Relaxed structures: VIr4Ga3

In VIr4Ga3, one Ga atom in 12 (next to 8 Ir and 4 V) was replaced by Cd or Hg. All runs used one cell of 32 atoms, in which the atoms and the lattice relaxed.

VIr4Ga3 (C2/m), spin-polarized, relaxed in r2SCAN:
{"group": "C2/m", "cell": {"a": 5.692, "b": 5.692, "c": 7.425, "beta": 112.52}, "sites": [["Ga", "2b", 0, 0.5, 0], ["Ga", "4i", 0.2479, 0.5, 0.4957], ["Ir", "8j", 0.1273, 0.25, 0.7544], ["V", "2a", 0, 0, 0]]}

VIr4Ga3 (started in C2/m), spin-polarized, relaxed in PBEsol (doubtful: it relaxed to a cell whose proportions differ from the given one's by over 8%):
{"group": "I4/mmm", "cell": {"a": 4.003, "c": 13.739}, "sites": [["Ga", "2b", 0, 0, 0.5], ["Ga", "4e", 0, 0, 0.2522], ["Ir", "8g", 0, 0.5, 0.1228], ["V", "2a", 0, 0, 0]]}

Cd substituting for Ga (next to 8 Ir and 4 V) in VIr4Ga3 (C2/m), 1 in 12, spin-polarized, relaxed in r2SCAN:
{"group": "C2/m", "cell": {"a": 11.433, "b": 11.431, "c": 7.443, "beta": 112.58}, "sites": [["Cd", "2b", 0, 0.5, 0], ["Ga", "2a", 0, 0, 0], ["Ga", "4e", 0.25, 0.25, 0], ["Ga", "4i", 0.1203, 0, 0.4921], ["Ga", "4i", 0.1261, 0.5, 0.495], ["Ga", "8j", 0.1251, 0.2474, 0.5019], ["Ir", "8j", 0.0626, 0.3724, 0.7407], ["Ir", "8j", 0.065, 0.1241, 0.7611], ["Ir", "8j", 0.1848, 0.1246, 0.2418], ["Ir", "8j", 0.1927, 0.3729, 0.2581], ["V", "4g", 0, 0.2522, 0], ["V", "4i", 0.2469, 0.5, 0.9971]]}

Cd substituting for Ga (next to 8 Ir and 4 V) in VIr4Ga3 (C2/m), 1 in 12, spin-polarized, relaxed in PBEsol (doubtful: it relaxed to a cell whose proportions differ from the given one's by over 8%):
{"group": "C2/m", "cell": {"a": 11.37, "b": 11.368, "c": 7.441, "beta": 112.44}, "sites": [["Cd", "2b", 0, 0.5, 0], ["Ga", "2a", 0, 0, 0], ["Ga", "4e", 0.25, 0.25, 0], ["Ga", "4i", 0.1203, 0, 0.4918], ["Ga", "4i", 0.1262, 0.5, 0.495], ["Ga", "8j", 0.1252, 0.2474, 0.5021], ["Ir", "8j", 0.0624, 0.3724, 0.7406], ["Ir", "8j", 0.065, 0.1241, 0.7612], ["Ir", "8j", 0.1849, 0.1247, 0.2418], ["Ir", "8j", 0.1926, 0.373, 0.2576], ["V", "4g", 0, 0.2523, 0], ["V", "4i", 0.2466, 0.5, 0.9962]]}

Hg substituting for Ga (next to 8 Ir and 4 V) in VIr4Ga3 (C2/m), 1 in 12, spin-polarized, relaxed in r2SCAN:
{"group": "C2/m", "cell": {"a": 11.425, "b": 11.422, "c": 7.467, "beta": 112.49}, "sites": [["Ga", "2a", 0, 0, 0], ["Ga", "4e", 0.25, 0.25, 0], ["Ga", "4i", 0.1193, 0, 0.4904], ["Ga", "4i", 0.1274, 0.5, 0.4973], ["Ga", "8j", 0.125, 0.2467, 0.5018], ["Hg", "2b", 0, 0.5, 0], ["Ir", "8j", 0.0618, 0.3719, 0.7379], ["Ir", "8j", 0.0651, 0.124, 0.7628], ["Ir", "8j", 0.1844, 0.1247, 0.2397], ["Ir", "8j", 0.1941, 0.3728, 0.2609], ["V", "4g", 0, 0.2534, 0], ["V", "4i", 0.2457, 0.5, 0.9973]]}

Hg substituting for Ga (next to 8 Ir and 4 V) in VIr4Ga3 (C2/m), 1 in 12, spin-polarized, relaxed in PBEsol (doubtful: it relaxed to a cell whose proportions differ from the given one's by over 8%):
{"group": "C2/m", "cell": {"a": 11.362, "b": 11.359, "c": 7.464, "beta": 112.34}, "sites": [["Ga", "2a", 0, 0, 0], ["Ga", "4e", 0.25, 0.25, 0], ["Ga", "4i", 0.1192, 0, 0.4901], ["Ga", "4i", 0.1276, 0.5, 0.4971], ["Ga", "8j", 0.1251, 0.2466, 0.5019], ["Hg", "2b", 0, 0.5, 0], ["Ir", "8j", 0.0615, 0.372, 0.7375], ["Ir", "8j", 0.0651, 0.124, 0.763], ["Ir", "8j", 0.1846, 0.1248, 0.2398], ["Ir", "8j", 0.194, 0.3729, 0.2603], ["V", "4g", 0, 0.2536, 0], ["V", "4i", 0.2453, 0.5, 0.9962]]}
